Relaxed structures: ScVFe2

Films of ScVFe2 with (110) faces were cut to different thicknesses. Each has the bulk's composition, and bare surfaces. The in-plane lattice was held at the bulk's, and all atoms relaxed.

ScVFe2 (P4/mmm), relaxed in PBEsol (GPAW):
{"group": "P4/mmm", "cell": {"a": 2.915, "c": 6.054}, "sites": [["Fe", "2h", 0.5, 0.5, 0.2789], ["Sc", "1a", 0, 0, 0], ["V", "1b", 0, 0, 0.5]]}

ScVFe2 (P4/mmm), relaxed in vdW-DF3-opt2 (Quantum ESPRESSO):
{"group": "P4/mmm", "cell": {"a": 2.919, "c": 6.064}, "sites": [["Fe", "2h", 0.5, 0.5, 0.2794], ["Sc", "1a", 0, 0, 0], ["V", "1b", 0, 0, 0.5]]}

The (110) surface of ScVFe2 (P4/mmm), 4.1 Å film, spin-polarized, relaxed in r2SCAN (VASP) (doubtful):
8
Lattice="6.0839 0 0 0 4.1486 0 0 0 15.0609" pbc="T T F"
Sc 0 2.074 6.117
V 3.042 2.074 6.334
Fe 1.721 0 6.806
Fe 4.363 0 6.806
Fe 1.721 2.074 8.255
Fe 4.363 2.074 8.255
V 3.042 0 8.727
Sc 0 0 8.944

The (110) surface of ScVFe2 (P4/mmm), 4.1 Å film, spin-polarized, relaxed in PBEsol (GPAW) (doubtful):
8
Lattice="6.0537 0 0 0 4.1219 0 0 0 15.0609" pbc="T T F"
Sc 0 2.061 6.21
V 3.027 2.061 6.398
Fe 1.737 0 6.808
Fe 4.316 0 6.808
Fe 1.737 2.061 8.253
Fe 4.316 2.061 8.253
V 3.027 0 8.663
Sc 0 0 8.851

The (110) surface of ScVFe2 (P4/mmm), 6.2 Å film, spin-polarized, relaxed in r2SCAN (VASP) (doubtful):
12
Lattice="6.0839 0 0 0 4.1486 0 0 0 17.1218" pbc="T T F"
Sc 0 2.074 6.025
Fe 1.721 0 6.493
Fe 4.363 0 6.493
V 3.042 2.074 6.505
Sc 0 0 8.561
V 3.042 0 8.561
Fe 1.641 2.074 8.561
Fe 4.443 2.074 8.561
Fe 1.721 0 10.629
Fe 4.363 0 10.629
V 3.042 2.074 10.617
Sc 0 2.074 11.097

The (110) surface of ScVFe2 (P4/mmm), 6.2 Å film, spin-polarized, relaxed in PBEsol (GPAW) (doubtful):
12
Lattice="6.0537 0 0 0 4.1219 0 0 0 17.1218" pbc="T T F"
Sc 0 2.061 6.139
Fe 1.753 0 6.623
Fe 4.301 0 6.623
V 3.027 2.061 6.622
Sc 0 0 8.561
V 3.027 0 8.561
Fe 1.646 2.061 8.561
Fe 4.408 2.061 8.561
Fe 1.753 0 10.499
Fe 4.301 0 10.499
V 3.027 2.061 10.499
Sc 0 2.061 10.983

The (110) surface of ScVFe2 (P4/mmm), 8.2 Å film, relaxed in r2SCAN (VASP):
16
Lattice="6.0839 0 0 0 4.1486 0 0 0 19.1828" pbc="T T F"
Sc 0 2.074 6.111
Fe 1.831 0 6.657
Fe 4.253 0 6.657
V 3.042 2.074 6.651
Sc 0 0 8.469
Fe 1.672 2.074 8.544
Fe 4.412 2.074 8.544
V 3.042 0 8.59
Fe 1.672 0 10.639
Fe 4.412 0 10.639
V 3.042 2.074 10.593
Sc 0 2.074 10.713
V 3.042 0 12.532
Fe 1.831 2.074 12.526
Fe 4.253 2.074 12.526
Sc 0 0 13.072

The (110) surface of ScVFe2 (P4/mmm), 8.2 Å film, relaxed in PBEsol (GPAW):
16
Lattice="6.0537 0 0 0 4.1219 0 0 0 19.1828" pbc="T T F"
Sc 0 2.061 6.144
Fe 1.797 0 6.667
Fe 4.256 0 6.667
V 3.027 2.061 6.658
Sc 0 0 8.483
Fe 1.652 2.061 8.545
Fe 4.401 2.061 8.545
V 3.027 0 8.591
Fe 1.652 0 10.637
Fe 4.401 0 10.637
V 3.027 2.061 10.592
Sc 0 2.061 10.7
V 3.027 0 12.524
Fe 1.797 2.061 12.516
Fe 4.256 2.061 12.516
Sc 0 0 13.039

The (110) surface of ScVFe2 (P4/mmm), 10.3 Å film, relaxed in r2SCAN (VASP):
20
Lattice="6.0839 0 0 0 4.1486 0 0 0 21.2437" pbc="T T F"
Sc 0 2.074 6.074
Fe 1.837 0 6.646
Fe 4.247 0 6.646
V 3.042 2.074 6.637
Sc 0 0 8.437
V 3.042 0 8.594
Fe 1.681 2.074 8.552
Fe 4.403 2.074 8.552
Fe 1.69 0 10.622
Fe 4.393 0 10.622
Sc 0 2.074 10.622
V 3.042 2.074 10.622
V 3.042 0 12.65
Fe 1.681 2.074 12.692
Fe 4.403 2.074 12.692
Sc 0 0 12.807
Fe 1.837 0 14.598
Fe 4.247 0 14.598
V 3.042 2.074 14.607
Sc 0 2.074 15.169

The (110) surface of ScVFe2 (P4/mmm), 10.3 Å film, relaxed in PBEsol (GPAW):
20
Lattice="6.0537 0 0 0 4.1219 0 0 0 21.2437" pbc="T T F"
Sc 0 2.061 6.123
Fe 1.803 0 6.664
Fe 4.251 0 6.664
V 3.027 2.061 6.655
Sc 0 0 8.461
V 3.027 0 8.605
Fe 1.661 2.061 8.558
Fe 4.393 2.061 8.558
Fe 1.674 0 10.622
Fe 4.38 0 10.622
Sc 0 2.061 10.622
V 3.027 2.061 10.622
V 3.027 0 12.638
Fe 1.661 2.061 12.686
Fe 4.393 2.061 12.686
Sc 0 0 12.783
Fe 1.803 0 14.579
Fe 4.251 0 14.579
V 3.027 2.061 14.589
Sc 0 2.061 15.121

The (110) surface of ScVFe2 (P4/mmm), 10.3 Å film, relaxed in vdW-DF3-opt2 (Quantum ESPRESSO):
20
Lattice="6.0635 0 0 0 4.1278 0 0 0 21.2437" pbc="T T F"
Sc 0 2.064 6.107
V 3.032 2.064 6.648
Fe 1.803 0 6.656
Fe 4.26 0 6.656
Sc 0 0 8.454
V 3.032 0 8.595
Fe 1.668 2.064 8.555
Fe 4.395 2.064 8.555
Fe 1.681 0 10.622
Fe 4.382 0 10.622
Sc 0 2.064 10.622
V 3.032 2.064 10.622
V 3.032 0 12.649
Fe 1.668 2.064 12.688
Fe 4.395 2.064 12.688
Sc 0 0 12.79
Fe 1.803 0 14.588
Fe 4.26 0 14.588
V 3.032 2.064 14.596
Sc 0 2.064 15.137
